Monoclinic Rb2HfBr4I2 from first principles

Rb2HfBr4I2 was modelled from Rb2TiBr4I2 (C2/m) by replacing Ti by Hf.

Method
The geometry is from PBEsol (our DFT code, 420 eV cutoff) under symmetry constraints. Single-point runs followed with PBEsol+SOC (VASP). Values from the hybrid HSE06 (our DFT code) follow a separate relaxation.

Computing times, on virtual CPUs of a shared AMD EPYC server
Method | k-points | One run
PBEsol (our DFT code) | 5×5×5 | 83 s on 1 CPU
PBEsol+SOC (VASP) | 5×5×5 | not given
r2SCAN (our DFT code) | 5×5×5 | 78 s on 1 CPU
mTASK (VASP) | 5×5×5 | not given
CAM-B3LYP (our DFT code) | 2×2×2 | 80 s on 1 CPU
HSE06 (our DFT code) | 5×5×5 | 73 s on 8 CPUs
One run is the wall time to compute the 9-atom cell from scratch, at fixed geometry with those k-points, plus any analysis of its bands, orbitals and charges, which differs between methods. Semilocal runs correct the energies, forces and stresses of CAM-B3LYP (our DFT code) for a coarse k-mesh, and a single run's time leaves them out.

The formation energy's elemental references include the Br2 molecule and the I2 molecule.

Structure
The crystal is monoclinic, C2/m (No. 12), with a = 13.516 Å, b = 7.594 Å, c = 7.711 Å, β = 124.2°. Its sites are Hf 2a (0, 0, 0); Br 8j (0.4754, 0.259, 0.211); Rb 4i (0.7497, 0, 0.220); I 4i (0.2520, 0, 0.303). Hf has 4 Br at 2.59 and 2 I at 2.85 Å.

Stability
At 0 K, PBEsol finds no imaginary vibration at the zone centre, though local-orbital PBEsol in the program SIESTA finds almost no stiffness against one strain.

Properties
Band gap (eV): PBEsol gives 2.73, HSE06 gives 3.97, PBEsol+SOC gives 2.42
Formation energy (eV/atom): PBEsol gives −1.654, HSE06 gives −1.717
Volume per atom (Å³): PBEsol gives 36.37, HSE06 gives 40.08
Bulk modulus (GPa): PBEsol gives 10
Shear modulus (GPa): PBEsol gives 3
Debye temperature from elasticity (K): PBEsol gives 82

In PBEsol the gap is nearly direct; the valence edge is mainly I p and Br p; the conduction edge is mainly Hf d. CAM-B3LYP typically makes a semiconductor's gap 2.5 eV too wide. The hybrid CAM-B3LYP in our DFT code disagrees on the band gap, giving 6.86 eV.